Relaxed structures: TiTaCo

Biaxial strain was applied to TiTaCo in the (010) plane. Positive strain is tensile. Indices refer to the conventional cell of the ordered crystal (Fmmm). On the tetragonal axes of the simpler crystal in which Ti and Ta aren't told apart, (010) is of the type {110}. The atoms and the rest of the lattice relaxed, so that the only stress is the imposed one.

TiTaCo (Fmmm), +1.5% biaxial strain in the (010) plane, relaxed in r2SCAN (VASP):
{"group": "Fmmm", "cell": {"a": 5.114, "b": 8.255, "c": 8.599}, "sites": [["Co", "8f", 0.25, 0.25, 0.25], ["Ta", "8h", 0, 0.1649, 0.5], ["Ti", "8i", 0, 0, 0.165]]}

TiTaCo (Fmmm), +1.5% biaxial strain in the (010) plane, relaxed in PBEsol (VASP):
{"group": "Fmmm", "cell": {"a": 5.036, "b": 8.141, "c": 8.649}, "sites": [["Co", "8f", 0.25, 0.25, 0.25], ["Ta", "8h", 0, 0.1652, 0.5], ["Ti", "8i", 0, 0, 0.1622]]}

TiTaCo (Fmmm), +3% biaxial strain in the (010) plane, relaxed in r2SCAN (VASP):
{"group": "Fmmm", "cell": {"a": 5.189, "b": 8.106, "c": 8.726}, "sites": [["Co", "8f", 0.25, 0.25, 0.25], ["Ta", "8h", 0, 0.1669, 0.5], ["Ti", "8i", 0, 0, 0.1635]]}

TiTaCo (Fmmm), +3% biaxial strain in the (010) plane, relaxed in PBEsol (VASP):
{"group": "Fmmm", "cell": {"a": 5.111, "b": 8.009, "c": 8.776}, "sites": [["Co", "8f", 0.25, 0.25, 0.25], ["Ta", "8h", 0, 0.1667, 0.5], ["Ti", "8i", 0, 0, 0.1613]]}

TiTaCo (Fmmm), +4.5% biaxial strain in the (010) plane, relaxed in r2SCAN (VASP):
{"group": "Fmmm", "cell": {"a": 5.265, "b": 7.978, "c": 8.853}, "sites": [["Co", "8f", 0.25, 0.25, 0.25], ["Ta", "8h", 0, 0.1684, 0.5], ["Ti", "8i", 0, 0, 0.1627]]}

TiTaCo (Fmmm), +4.5% biaxial strain in the (010) plane, relaxed in PBEsol (VASP):
{"group": "Fmmm", "cell": {"a": 5.185, "b": 7.884, "c": 8.904}, "sites": [["Co", "8f", 0.25, 0.25, 0.25], ["Ta", "8h", 0, 0.1679, 0.5], ["Ti", "8i", 0, 0, 0.1607]]}

TiTaCo (Fmmm), +4.5% biaxial strain in the (010) plane, other dimensions held, relaxed in r2SCAN (VASP):
{"group": "Fmmm", "cell": {"a": 5.265, "b": 8.413, "c": 8.853}, "sites": [["Co", "8f", 0.25, 0.25, 0.25], ["Ta", "8h", 0, 0.1669, 0.5], ["Ti", "8i", 0, 0, 0.1676]]}

TiTaCo (Fmmm), +4.5% biaxial strain in the (010) plane, other dimensions held, relaxed in PBEsol (VASP):
{"group": "Fmmm", "cell": {"a": 5.185, "b": 8.288, "c": 8.904}, "sites": [["Co", "8f", 0.25, 0.25, 0.25], ["Ta", "8h", 0, 0.1671, 0.5], ["Ti", "8i", 0, 0, 0.1636]]}
